Relaxed structures: Y3Sc2InN6

In Y3Sc2InN6, every In atom was replaced by Al or Ga. Each began in the structure of Y3Sc2InN6, and the atoms and the lattice relaxed within its symmetry.

Y3Sc2GaN6 (Cm), relaxed in PBEsol (Quantum ESPRESSO):
{"group": "Cm", "cell": {"a": 16.802, "b": 3.262, "c": 5.782, "beta": 108.31}, "sites": [["Ga", "2a", 0.3239, 0.5, 0.1266], ["N", "2a", 0.0863, 0, 0.4294], ["N", "2a", 0.0888, 0.5, 0.9167], ["N", "2a", 0.2512, 0.5, 0.7531], ["N", "2a", 0.2581, 0, 0.2321], ["N", "2a", 0.4073, 0, 0.0792], ["N", "2a", 0.4135, 0.5, 0.6138], ["Sc", "2a", 0.1675, 0, 0.8268], ["Sc", "2a", 0.3353, 0, 0.6807], ["Y", "2a", 0.1748, 0.5, 0.3335], ["Y", "2a", 0.494, 0, 0.5004], ["Y", "2a", 0.4993, 0.5, 0.0076]]}

Y3Sc2GaN6 (Cm), held on the lattice of Y3Sc2InN6, relaxed in PBEsol (Quantum ESPRESSO):
{"group": "Cm", "cell": {"a": 17.12, "b": 3.331, "c": 5.78, "beta": 109.18}, "sites": [["Ga", "2a", 0.3237, 0.5, 0.1296], ["N", "2a", 0.0864, 0, 0.4302], ["N", "2a", 0.0885, 0.5, 0.9166], ["N", "2a", 0.2519, 0.5, 0.7565], ["N", "2a", 0.2571, 0, 0.2347], ["N", "2a", 0.4086, 0, 0.0759], ["N", "2a", 0.413, 0.5, 0.6071], ["Sc", "2a", 0.1675, 0, 0.8288], ["Sc", "2a", 0.3357, 0, 0.679], ["Y", "2a", 0.1743, 0.5, 0.3354], ["Y", "2a", 0.4942, 0, 0.4998], ["Y", "2a", 0.4992, 0.5, 0.0063]]}
